Relaxed structures: TaS2

In TaS2, one Ta atom in 9 was replaced by V or Sb. All runs used one cell of 27 atoms, in which the atoms and the lattice relaxed.

V substituting for Ta in TaS2 (P-3m1), 1 in 9, spin-polarized, relaxed in r2SCAN+D3(BJ):
{"group": "R-3m", "cell": {"a": 10.123, "c": 17.709}, "sites": [["S", "18h", 0.1086, 0.5543, 0.9169], ["S", "18h", 0.1095, 0.2191, 0.9142], ["S", "18h", 0.111, 0.2219, 0.5818], ["Ta", "6c", 0, 0, 0.3318], ["Ta", "18f", 0, 0.3244, 0], ["V", "3a", 0, 0, 0]]}

V substituting for Ta in TaS2 (P-3m1), 1 in 9, spin-polarized, relaxed in rVV10:
{"group": "R-3m", "cell": {"a": 10.228, "c": 17.793}, "sites": [["S", "18h", 0.1082, 0.2165, 0.9126], ["S", "18h", 0.1083, 0.5541, 0.9166], ["S", "18h", 0.111, 0.5555, 0.2474], ["Ta", "6c", 0, 0, 0.3313], ["Ta", "18f", 0, 0.3215, 0], ["V", "3a", 0, 0, 0]]}

V substituting for Ta in TaS2 (P-3m1), 1 in 9, spin-polarized, relaxed in HSE06+D3(BJ):
{"group": "R-3m", "cell": {"a": 9.964, "c": 17.023}, "sites": [["S", "18h", 0.1085, 0.5542, 0.913], ["S", "18h", 0.1099, 0.2198, 0.9101], ["S", "18h", 0.111, 0.222, 0.5775], ["Ta", "6c", 0, 0, 0.3321], ["Ta", "18f", 0, 0.3246, 0], ["V", "3a", 0, 0, 0]]}

Sb substituting for Ta in TaS2 (P-3m1), 1 in 9, relaxed in r2SCAN+D3(BJ):
{"group": "R-3m", "cell": {"a": 10.266, "c": 17.619}, "sites": [["S", "18h", 0.0978, 0.5489, 0.5866], ["S", "18h", 0.1089, 0.2177, 0.2429], ["S", "18h", 0.1097, 0.2195, 0.5832], ["Sb", "3a", 0, 0, 0], ["Ta", "6c", 0, 0, 0.3307], ["Ta", "18f", 0, 0.3513, 0]]}

Sb substituting for Ta in TaS2 (P-3m1), 1 in 9, relaxed in rVV10:
{"group": "R-3m", "cell": {"a": 10.426, "c": 17.646}, "sites": [["S", "18h", 0.0946, 0.5473, 0.5851], ["S", "18h", 0.1089, 0.2177, 0.2423], ["S", "18h", 0.1101, 0.2201, 0.5821], ["Sb", "3a", 0, 0, 0], ["Ta", "6c", 0, 0, 0.3315], ["Ta", "18f", 0, 0.3504, 0]]}

Sb substituting for Ta in TaS2 (P-3m1), 1 in 9, relaxed in HSE06+D3(BJ):
{"group": "R-3m", "cell": {"a": 10.109, "c": 16.937}, "sites": [["S", "18h", 0.0987, 0.5494, 0.5836], ["S", "18h", 0.1085, 0.2171, 0.2383], ["S", "18h", 0.1098, 0.2195, 0.5793], ["Sb", "3a", 0, 0, 0], ["Ta", "6c", 0, 0, 0.3303], ["Ta", "18f", 0, 0.3525, 0]]}
